Crystal record: Cu3AgPb2S4Se2 (P1)

This crystal was derived from Ag2SnS2Se (Cmc21) by replacing 75% of the Ag by Cu in an ordered pattern, then replacing Sn by Pb.

Structure relaxed by r2SCAN in the program VASP. Relaxed separately: PBEsol (VASP) and the machine-learned potential PET-OMat-S.

Computing times, on virtual CPUs of a shared AMD EPYC server
Method | k-points | One run
r2SCAN (VASP) | 6×6×5 | not given
r2SCAN (GPAW) | 6×6×5 | 11 min on 8 CPUs
PBEsol (VASP) | 6×6×5 | not given
HSE06 (VASP) | 3×3×3 | not given
PET-OMat-S | n/a | under 1 s on 1 CPU
PBEsol+DMFT (w2dynamics) | 6×6×6 | not given
One run is the wall time to compute the 12-atom cell from scratch, at fixed geometry with those k-points, plus any analysis of its bands, orbitals and charges, which differs between methods. DMFT's k-points and times are for primitive cells, which can have fewer atoms, and one run covers its bands and all the iterations of its loop.

The formation energy's elemental references include the S8 molecule. The density of states is a broadened average over interpolated bands, and can be 20% or more from the value at the Fermi level itself.

Property | r2SCAN | PBEsol | PET-OMat-S
Formation energy (eV/atom) | −0.284 | −0.196 | −0.216
Volume per atom (Å³) | 23.20 | 22.52 | 23.68
Bulk modulus (GPa) | n/a | n/a | 54
Density of states within 0.4 eV of E_F (states/eV per atom) | 0.60 | 0.63 | n/a

It has no band gap in r2SCAN, and the states at the Fermi level are mainly Cu d and S p. Dynamical mean-field theory (PBEsol+DMFT in w2dynamics; U = 9.4 eV and J = 0.98 eV on Cu d; a static U of 3 eV on S p and 3 eV on Se p) describes the paramagnet at 600 K. Such results depend on U and J, and some true Mott insulators stay metals. The paramagnet is a Fermi liquid. It has a mass enhancement of 1.0 and no large unscreened d moment.

At 0 K, PET-OMat-S finds no imaginary vibration in a supercell of 24 atoms.

Triclinic, P1 (No. 1), with a = 6.482 Å, b = 7.017 Å, c = 7.031 Å, α = 119.5°, β = 90.1°, γ = 90.3°
S (0.379, 0.594, 0.658), (0.840, 0.348, 0.306), (0.341, 0.406, 0.069), (0.840, 0.632, 0.988)
Se (0.893, 0.027, 0.710), (0.394, 0.995, 0.263)
Ag (0.997, 0.633, 0.663)
Cu (0.495, 0.357, 0.327), (0.997, 0.373, 0.035), (0.495, 0.631, 0.974)
Pb (0.439, 0.004, 0.694), (0.973, 0.001, 0.312)